Relaxed structures: BeZnSi2P4

In BeZnSi2P4, one Zn atom in 5 was replaced by Cd, In or Bi. All runs used one cell of 40 atoms, in which the atoms and the lattice relaxed.

Cd substituting for Zn in BeZnSi2P4 (I-4), 1 in 5, relaxed in r2SCAN (VASP):
{"group": "I-4", "cell": {"a": 11.773, "c": 10.374}, "sites": [["Be", "2c", 0, 0.5, 0.25], ["Be", "8g", 0.1009, 0.2018, 0.7471], ["Cd", "2a", 0, 0, 0], ["P", "8g", 0.0458, 0.854, 0.6301], ["P", "8g", 0.0473, 0.3456, 0.869], ["P", "8g", 0.0518, 0.3547, 0.3716], ["P", "8g", 0.0575, 0.8377, 0.1385], ["P", "8g", 0.2445, 0.7462, 0.8713], ["Si", "2b", 0, 0, 0.5], ["Si", "2d", 0, 0.5, 0.75], ["Si", "8g", 0.0987, 0.6979, 0.0002], ["Si", "8g", 0.1003, 0.2014, 0.2521], ["Zn", "8g", 0.1013, 0.7008, 0.5005]]}

Cd substituting for Zn in BeZnSi2P4 (I-4), 1 in 5, relaxed in PBEsol (VASP):
{"group": "I-4", "cell": {"a": 11.726, "c": 10.355}, "sites": [["Be", "2c", 0, 0.5, 0.25], ["Be", "8g", 0.1008, 0.2019, 0.747], ["Cd", "2a", 0, 0, 0], ["P", "8g", 0.0449, 0.853, 0.6304], ["P", "8g", 0.0485, 0.3447, 0.8687], ["P", "8g", 0.0508, 0.3556, 0.3712], ["P", "8g", 0.0584, 0.8388, 0.1389], ["P", "8g", 0.2453, 0.2546, 0.6291], ["Si", "2b", 0, 0, 0.5], ["Si", "2d", 0, 0.5, 0.75], ["Si", "8g", 0.0985, 0.698, 0.0002], ["Si", "8g", 0.1005, 0.2014, 0.2522], ["Zn", "8g", 0.1014, 0.701, 0.5003]]}

In substituting for Zn in BeZnSi2P4 (I-4), 1 in 5, relaxed in r2SCAN (VASP):
{"group": "I-4", "cell": {"a": 11.756, "c": 10.393}, "sites": [["Be", "2c", 0, 0.5, 0.25], ["Be", "8g", 0.0998, 0.2026, 0.7471], ["In", "2a", 0, 0, 0], ["P", "8g", 0.0452, 0.8536, 0.6298], ["P", "8g", 0.0475, 0.3457, 0.8691], ["P", "8g", 0.0522, 0.3551, 0.3708], ["P", "8g", 0.0576, 0.837, 0.1386], ["P", "8g", 0.2456, 0.2541, 0.6292], ["Si", "2b", 0, 0, 0.5], ["Si", "2d", 0, 0.5, 0.75], ["Si", "8g", 0.0996, 0.6968, 0.9982], ["Si", "8g", 0.1025, 0.2014, 0.2534], ["Zn", "8g", 0.1006, 0.7004, 0.5004]]}

In substituting for Zn in BeZnSi2P4 (I-4), 1 in 5, relaxed in PBEsol (VASP):
{"group": "I-4", "cell": {"a": 11.714, "c": 10.371}, "sites": [["Be", "2c", 0, 0.5, 0.25], ["Be", "8g", 0.0997, 0.2026, 0.7473], ["In", "2a", 0, 0, 0], ["P", "8g", 0.0443, 0.8527, 0.6301], ["P", "8g", 0.0487, 0.3449, 0.8688], ["P", "8g", 0.051, 0.356, 0.3705], ["P", "8g", 0.0586, 0.8375, 0.1393], ["P", "8g", 0.2447, 0.2531, 0.6295], ["Si", "2b", 0, 0, 0.5], ["Si", "2d", 0, 0.5, 0.75], ["Si", "8g", 0.0995, 0.6967, 0.9981], ["Si", "8g", 0.1026, 0.2014, 0.2535], ["Zn", "8g", 0.1006, 0.7006, 0.5003]]}

Bi substituting for Zn in BeZnSi2P4 (I-4), 1 in 5, relaxed in r2SCAN (VASP):
{"group": "I-4", "cell": {"a": 11.814, "c": 10.42}, "sites": [["Be", "2c", 0, 0.5, 0.25], ["Be", "8g", 0.1004, 0.2044, 0.7441], ["Bi", "2a", 0, 0, 0], ["P", "8g", 0.0457, 0.8543, 0.6298], ["P", "8g", 0.0488, 0.3458, 0.8683], ["P", "8g", 0.0502, 0.3552, 0.3731], ["P", "8g", 0.0616, 0.8246, 0.1503], ["P", "8g", 0.2434, 0.7463, 0.8722], ["Si", "2b", 0, 0, 0.5], ["Si", "2d", 0, 0.5, 0.75], ["Si", "8g", 0.0976, 0.695, 0.9984], ["Si", "8g", 0.1024, 0.203, 0.2556], ["Zn", "8g", 0.1024, 0.7019, 0.5006]]}

Bi substituting for Zn in BeZnSi2P4 (I-4), 1 in 5, relaxed in PBEsol (VASP):
{"group": "I-4", "cell": {"a": 11.761, "c": 10.401}, "sites": [["Be", "2c", 0, 0.5, 0.25], ["Be", "8g", 0.0999, 0.2044, 0.7442], ["Bi", "2a", 0, 0, 0], ["P", "8g", 0.0447, 0.8531, 0.6299], ["P", "8g", 0.0494, 0.3562, 0.3725], ["P", "8g", 0.0501, 0.345, 0.868], ["P", "8g", 0.0626, 0.825, 0.1514], ["P", "8g", 0.2446, 0.7451, 0.8717], ["Si", "2b", 0, 0, 0.5], ["Si", "2d", 0, 0.5, 0.75], ["Si", "8g", 0.0975, 0.695, 0.9981], ["Si", "8g", 0.1031, 0.203, 0.2559], ["Zn", "8g", 0.1022, 0.7019, 0.5002]]}
